Relaxed structures: GaAl5N6

The amount of Si in GaAl5N6 was varied, by putting it in place of one Al atom (site 3 of 5) in cells of 48 and 12 atoms. In each cell the atoms and the lattice relaxed.

Si substituting for Al (site 3 of 5) in GaAl5N6 (P3m1), 5% Si, spin-polarized, relaxed in PBEsol (Quantum ESPRESSO):
{"group": "P3m1", "cell": {"a": 6.253, "c": 15.081}, "sites": [["Al", "1a", 0, 0, 0.1673], ["Al", "1b", "1/3", "2/3", 0.0028], ["Al", "1b", "1/3", "2/3", 0.3336], ["Al", "1b", "1/3", "2/3", 0.6643], ["Al", "3d", 0.0005, 0.5002, 0.1682], ["Al", "3d", 0.332, 0.166, 0.3324], ["Al", "3d", 0.3338, 0.1669, 0.003], ["Al", "3d", 0.3355, 0.1678, 0.6631], ["Al", "3d", 0.5008, 0.0017, 0.4986], ["Ga", "1a", 0, 0, 0.8344], ["Ga", "3d", 0.5001, 0.0002, 0.8337], ["N", "1a", 0, 0, 0.2933], ["N", "1a", 0, 0, 0.6169], ["N", "1a", 0, 0, 0.9648], ["N", "1b", "1/3", "2/3", 0.1295], ["N", "1b", "1/3", "2/3", 0.4597], ["N", "1b", "1/3", "2/3", 0.7898], ["N", "3d", 0.0001, 0.5001, 0.6239], ["N", "3d", 0.3129, 0.1565, 0.4607], ["N", "3d", 0.3318, 0.1659, 0.7884], ["N", "3d", 0.3339, 0.1669, 0.1297], ["N", "3d", 0.5001, 0.0001, 0.2955], ["N", "3d", 0.5001, 0.0002, 0.9646], ["Si", "1a", 0, 0, 0.4984]]}

Si substituting for Al (site 3 of 5) in GaAl5N6 (P3m1), 20% Si, relaxed in PBEsol (Quantum ESPRESSO):
12
Lattice="3.1283 0 0 -1.5642 2.7092 0 0 0 15.0357" pbc="T T T"
Al 1.564 0.903 0.044
N 1.564 0.903 1.952
Al 0 0 2.532
N 0 0 4.451
Al 1.564 0.903 5.034
N 1.564 0.903 7.003
Si 0 0 7.507
N 0 0 9.292
Al 1.564 0.903 9.947
N 1.564 0.903 11.825
Ga 0 0 12.525
N 0 0 14.494
